Computed properties of ScBa2Cu3O7 (Pmmm)

This crystal was derived from YBa2Cu3O7 (Pmmm) by replacing Y by Sc.

PBEsol: plane-wave DFT, gave the structure
SevenNet-0: machine-learned potential, relaxed for itself
r2SCAN: meta-GGA DFT, relaxed for itself

Computing times, on virtual CPUs of a shared Intel Xeon (Granite Rapids) server
Method | k-points | One run
PBEsol | 8×8×3 | 40 s on 1 CPU
r2SCAN | 8×8×3 | 71 s on 1 CPU
SevenNet-0 | n/a | under 1 s on 1 CPU
One run is the wall time to compute the 13-atom cell from scratch, at fixed geometry with those k-points, plus any analysis of its bands, orbitals and charges, which differs between methods.

The density of states is a broadened average over interpolated bands, and can be 20% or more from the value at the Fermi level itself. The orbitals' densities at the program's own Fermi level add up to more than the PBEsol density of states. Two such values in three are over 10% too low, and some by half.

The crystal is orthorhombic (Pmmm). Its primitive cell in POSCAR format:
ScBa2Cu3O7
1.0
3.7213 0 0
0 3.8169 0
0 0 11.4251
O Cu Sc Ba
7 3 1 2
Direct
0 0.5 0
0.5 0 0.6128
0.5 0 0.3872
0 0.5 0.614
0 0.5 0.386
0 0 0.8371
0 0 0.1629
0 0 0.6406
0 0 0.3594
0 0 0
0.5 0.5 0.5
0.5 0.5 0.8159
0.5 0.5 0.1841

At 0 K, SevenNet-0 finds it unstable, with imaginary vibration in a supercell of 52 atoms (down to 178i cm⁻¹).

Formation energy (eV/atom): PBEsol gives −1.848, SevenNet-0 gives −1.804, r2SCAN gives −1.994
Volume per atom (Å³): PBEsol gives 12.48, SevenNet-0 gives 13.29, r2SCAN gives 12.76
Bulk modulus (GPa): SevenNet-0 gives 102
Density of states within 0.4 eV of E_F (states/eV per atom): PBEsol gives 0.28, r2SCAN gives 0.22

It has no band gap in PBEsol, and the states at the Fermi level are mainly Cu d and O p.